Relaxed structures: TaMoTe4

One point defect at a time was put into TaMoTe4: Te vacancy (next to 3 Mo); Mo-on-Te antisite (next to 3 Mo); O interstitial. The perfect cell has 24 atoms. Its lattice was held, and the atoms relaxed.

A neutral Mo-on-Te antisite (next to 3 Mo) in TaMoTe4 (P-6m2), 24-atom cell, relaxed in rev-vdW-DF2 (VASP):
{"group": "P3m1", "cell": {"a": 7.213, "c": 13.898}, "sites": [["Mo", "1a", 0, 0, 0.118], ["Mo", "1b", "1/3", "2/3", 0.0031], ["Mo", "3d", 0.3086, 0.1543, 0.0058], ["Ta", "1a", 0, 0, 0.5006], ["Ta", "3d", 0.0178, 0.5089, 0.4983], ["Te", "1a", 0, 0, 0.862], ["Te", "1b", "1/3", "2/3", 0.3574], ["Te", "1b", "1/3", "2/3", 0.6391], ["Te", "3d", 0.0007, 0.5003, 0.8746], ["Te", "3d", 0.0014, 0.5007, 0.1314], ["Te", "3d", 0.332, 0.166, 0.3669], ["Te", "3d", 0.3367, 0.1684, 0.6295]]}

A neutral O interstitial in TaMoTe4 (P-6m2), 24-atom cell, relaxed in rev-vdW-DF2 (VASP):
{"group": "Amm2", "cell": {"a": 13.898, "b": 7.213, "c": 12.493}, "sites": [["Mo", "2b", 0.5, 0, 0.1591], ["Mo", "2b", 0.5, 0, 0.6586], ["Mo", "4e", 0.5, 0.2496, 0.4086], ["O", "2a", 0, 0, 0.4908], ["Ta", "2a", 0, 0, 0.3258], ["Ta", "2a", 0, 0, 0.8144], ["Ta", "4d", 0, 0.2354, 0.5827], ["Te", "4c", 0.1326, 0, 0.1577], ["Te", "4c", 0.1481, 0, 0.6616], ["Te", "4c", 0.3711, 0, 0.3257], ["Te", "4c", 0.3717, 0, 0.8255], ["Te", "8f", 0.1377, 0.2385, 0.9058], ["Te", "8f", 0.3717, 0.25, 0.0752]]}
